Orthorhombic La3InGa from first principles

The starting structure is a calculated one from the Alexandria database (agm005809450).

We optimised the atoms and lattice with plane-wave r2SCAN in our DFT code, keeping the symmetry. We then ran the hybrid HSE06 (our DFT code) on the result. For comparison we relaxed it with PBEsol (our DFT code) and the machine-learned potential PET-MAD-S 1.6.

Computing times, on virtual CPUs of a shared AMD EPYC server
Method | k-points | One run
r2SCAN (our DFT code) | 6×6×6 | 1.8 min on 1 CPU
r2SCAN (VASP) | 6×6×6 | not given
PBEsol (our DFT code) | 6×6×6 | 90 s on 1 CPU
OFR2 (VASP) | 6×6×6 | not given
LAK (VASP) | 6×6×6 | not given
HSE06 (our DFT code) | 6×6×6 | 62 s on 12 CPUs
HSE03 (our DFT code) | 6×6×6 | 1.7 min on 12 CPUs
PET-MAD-S 1.6 | n/a | under 1 s on 1 CPU
One run is the wall time to compute the 10-atom cell from scratch, at fixed geometry with those k-points, plus any analysis of its bands, orbitals and charges, which differs between methods.

HSE06 tends to make a metal's bands too wide and its moments too large, so a GGA is often nearer to measurement. The density of states is a broadened average over interpolated bands, and can be 20% or more from the value at the Fermi level itself.

{"space_group": "Fmmm (No. 69)", "abc_angstrom": [7.355, 9.7, 17.039], "angles": [90, 90, 90], "sites": [["Ga", "8f", 0.25, 0.25, 0.25], ["In", "8g", 0.1947, 0, 0], ["La", "8i", 0, 0, 0.1915], ["La", "16m", 0, 0.2987, 0.0976]]}

At 0 K, PBEsol finds a vibration that is very soft or unstable.

Property | r2SCAN | HSE06 | PBEsol | PET-MAD-S 1.6
Formation energy (eV/atom) | −0.565 | n/a | −0.467 | −0.565
Volume per atom (Å³) | 30.39 | n/a | 28.80 | 29.78
Density of states within 0.4 eV of E_F (states/eV per atom) | 0.81 | 0.66 | 0.91 | n/a

It has no band gap in r2SCAN. It has none in HSE06 or HSE03 either.